Relaxed structures: Cu3Co4Ge2

In Cu3Co4Ge2, every Co atom was replaced by Ni, Rh or Ir. Each began in the structure of Cu3Co4Ge2, and the atoms and the lattice relaxed within its symmetry.

Cu3Co4Ge2 (P-3m1), spin-polarized, relaxed in r2SCAN:
{"group": "P-3m1", "cell": {"a": 3.998, "c": 7.452}, "sites": [["Co", "2c", 0, 0, 0.3328], ["Co", "2d", "1/3", "2/3", 0.1197], ["Cu", "1a", 0, 0, 0], ["Cu", "2d", "1/3", "2/3", 0.4602], ["Ge", "2d", "1/3", "2/3", 0.7937]]}

Cu3Co4Ge2 (P-3m1), spin-polarized, relaxed in r2SCAN+rVV10:
{"group": "P-3m1", "cell": {"a": 3.984, "c": 7.422}, "sites": [["Co", "2c", 0, 0, 0.3328], ["Co", "2d", "1/3", "2/3", 0.1194], ["Cu", "1a", 0, 0, 0], ["Cu", "2d", "1/3", "2/3", 0.4599], ["Ge", "2d", "1/3", "2/3", 0.7931]]}

Cu3Ni4Ge2 (P-3m1), relaxed in PBEsol:
{"group": "P-3m1", "cell": {"a": 3.974, "c": 7.457}, "sites": [["Cu", "1a", 0, 0, 0], ["Cu", "2d", "1/3", "2/3", 0.4556], ["Ge", "2d", "1/3", "2/3", 0.7847], ["Ni", "2c", 0, 0, 0.3263], ["Ni", "2d", "1/3", "2/3", 0.117]]}

Cu3Ni4Ge2 (P-3m1), relaxed in r2SCAN+rVV10:
{"group": "P-3m1", "cell": {"a": 3.97, "c": 7.447}, "sites": [["Cu", "1a", 0, 0, 0], ["Cu", "2d", "1/3", "2/3", 0.4544], ["Ge", "2d", "1/3", "2/3", 0.7838], ["Ni", "2c", 0, 0, 0.3262], ["Ni", "2d", "1/3", "2/3", 0.1157]]}

Cu3Ni4Ge2 (P-3m1), relaxed in HSE06:
{"group": "P-3m1", "cell": {"a": 3.987, "c": 7.54}, "sites": [["Cu", "1a", 0, 0, 0], ["Cu", "2d", "1/3", "2/3", 0.4513], ["Ge", "2d", "1/3", "2/3", 0.7836], ["Ni", "2c", 0, 0, 0.3226], ["Ni", "2d", "1/3", "2/3", 0.1141]]}

Cu3Rh4Ge2 (P-3m1), relaxed in PBEsol:
{"group": "P-3m1", "cell": {"a": 4.124, "c": 7.86}, "sites": [["Cu", "1a", 0, 0, 0], ["Cu", "2d", "1/3", "2/3", 0.4736], ["Ge", "2d", "1/3", "2/3", 0.7853], ["Rh", "2c", 0, 0, 0.3241], ["Rh", "2d", "1/3", "2/3", 0.1118]]}

Cu3Rh4Ge2 (P-3m1), relaxed in r2SCAN+rVV10:
{"group": "P-3m1", "cell": {"a": 4.125, "c": 7.871}, "sites": [["Cu", "1a", 0, 0, 0], ["Cu", "2d", "1/3", "2/3", 0.4739], ["Ge", "2d", "1/3", "2/3", 0.7853], ["Rh", "2c", 0, 0, 0.3239], ["Rh", "2d", "1/3", "2/3", 0.1115]]}

Cu3Rh4Ge2 (P-3m1), relaxed in HSE06:
{"group": "P-3m1", "cell": {"a": 4.131, "c": 7.923}, "sites": [["Cu", "1a", 0, 0, 0], ["Cu", "2d", "1/3", "2/3", 0.4719], ["Ge", "2d", "1/3", "2/3", 0.786], ["Rh", "2c", 0, 0, 0.3213], ["Rh", "2d", "1/3", "2/3", 0.1108]]}

Cu3Ir4Ge2 (P-3m1), relaxed in PBEsol:
{"group": "P-3m1", "cell": {"a": 4.155, "c": 7.901}, "sites": [["Cu", "1a", 0, 0, 0], ["Cu", "2d", "1/3", "2/3", 0.4745], ["Ge", "2d", "1/3", "2/3", 0.7834], ["Ir", "2c", 0, 0, 0.3258], ["Ir", "2d", "1/3", "2/3", 0.1098]]}

Cu3Ir4Ge2 (P-3m1), relaxed in r2SCAN+rVV10:
{"group": "P-3m1", "cell": {"a": 4.152, "c": 7.913}, "sites": [["Cu", "1a", 0, 0, 0], ["Cu", "2d", "1/3", "2/3", 0.4755], ["Ge", "2d", "1/3", "2/3", 0.7837], ["Ir", "2c", 0, 0, 0.3255], ["Ir", "2d", "1/3", "2/3", 0.1093]]}

Cu3Ir4Ge2 (P-3m1), relaxed in HSE06:
{"group": "P-3m1", "cell": {"a": 4.16, "c": 7.94}, "sites": [["Cu", "1a", 0, 0, 0], ["Cu", "2d", "1/3", "2/3", 0.4736], ["Ge", "2d", "1/3", "2/3", 0.7837], ["Ir", "2c", 0, 0, 0.3239], ["Ir", "2d", "1/3", "2/3", 0.1084]]}

Cu3Ir4Ge2 (P-3m1), held on the lattice of Cu3Co4Ge2, relaxed in r2SCAN:
{"group": "P-3m1", "cell": {"a": 3.998, "c": 7.452}, "sites": [["Cu", "1a", 0, 0, 0], ["Cu", "2d", "1/3", "2/3", 0.4711], ["Ge", "2d", "1/3", "2/3", 0.7802], ["Ir", "2c", 0, 0, 0.3268], ["Ir", "2d", "1/3", "2/3", 0.1118]]}

Cu3Ir4Ge2 (P-3m1), held on the lattice of Cu3Co4Ge2, relaxed in PBEsol:
{"group": "P-3m1", "cell": {"a": 3.958, "c": 7.393}, "sites": [["Cu", "1a", 0, 0, 0], ["Cu", "2d", "1/3", "2/3", 0.4707], ["Ge", "2d", "1/3", "2/3", 0.7796], ["Ir", "2c", 0, 0, 0.3272], ["Ir", "2d", "1/3", "2/3", 0.1122]]}

Cu3Ir4Ge2 (P-3m1), held on the lattice of Cu3Co4Ge2, relaxed in r2SCAN+rVV10:
{"group": "P-3m1", "cell": {"a": 3.984, "c": 7.424}, "sites": [["Cu", "1a", 0, 0, 0], ["Cu", "2d", "1/3", "2/3", 0.4709], ["Ge", "2d", "1/3", "2/3", 0.7799], ["Ir", "2c", 0, 0, 0.3269], ["Ir", "2d", "1/3", "2/3", 0.1119]]}

Cu3Ir4Ge2 (P-3m1), held on the lattice of Cu3Co4Ge2, relaxed in HSE06:
{"group": "P-3m1", "cell": {"a": 4.168, "c": 7.76}, "sites": [["Cu", "1a", 0, 0, 0], ["Cu", "2d", "1/3", "2/3", 0.4723], ["Ge", "2d", "1/3", "2/3", 0.7835], ["Ir", "2c", 0, 0, 0.325], ["Ir", "2d", "1/3", "2/3", 0.1096]]}
